NbNiPt (Pmmn)

NbNiPt was derived from NbPt2 (Immm) by making a 2 + 2 superlattice of Pt and Ni (100) planes.

Method
We optimised the atoms and lattice with plane-wave r2SCAN in VASP, keeping the symmetry. For comparison we relaxed it with the machine-learned potential SevenNet-0.

Computing times, on virtual CPUs of a shared AMD EPYC server
Method | k-points | One run
r2SCAN (VASP) | 9×6×4 | not given
r2SCAN (GPAW) | 9×6×4 | 10 min on 8 CPUs
rMS-RPBEl (VASP) | 9×6×4 | not given
SevenNet-0 | n/a | under 1 s on 1 CPU
One run is the wall time to compute the 12-atom cell from scratch, at fixed geometry with those k-points, plus any analysis of its bands, orbitals and charges, which differs between methods.

The properties listed below are for a state with no moment on Ni. The density of states is a broadened average over interpolated bands, and can be 20% or more from the value at the Fermi level itself.

Structure
The crystal is orthorhombic (Pmmn). Its primitive cell in extended XYZ format, in Å:
12
Lattice="0 3.8129 0 0 0 5.5032 8.2584 0 0" pbc="T T T"
Nb 0 0 0.098
Nb 0 0 2.79
Nb 4.129 1.906 1.278
Nb 4.129 1.906 4.089
Ni 2.774 0 0.011
Ni 6.903 1.906 1.365
Ni 5.485 0 0.011
Ni 1.356 1.906 1.365
Pt 2.707 0 2.636
Pt 6.836 1.906 4.244
Pt 5.552 0 2.636
Pt 1.422 1.906 4.244

Properties
Property | Method and value
Formation energy (eV/atom) | r2SCAN gives −0.507, SevenNet-0 gives −0.464
Volume per atom (Å³) | r2SCAN gives 14.44, SevenNet-0 gives 14.65
Bulk modulus (GPa) | SevenNet-0 gives 221
Density of states within 0.4 eV of E_F (states/eV per atom) | r2SCAN gives 0.66

It has no band gap in r2SCAN, and the states at the Fermi level are mainly Ni d and Nb d.

Stability
At 0 K, SevenNet-0 finds no imaginary vibration in a supercell of 48 atoms.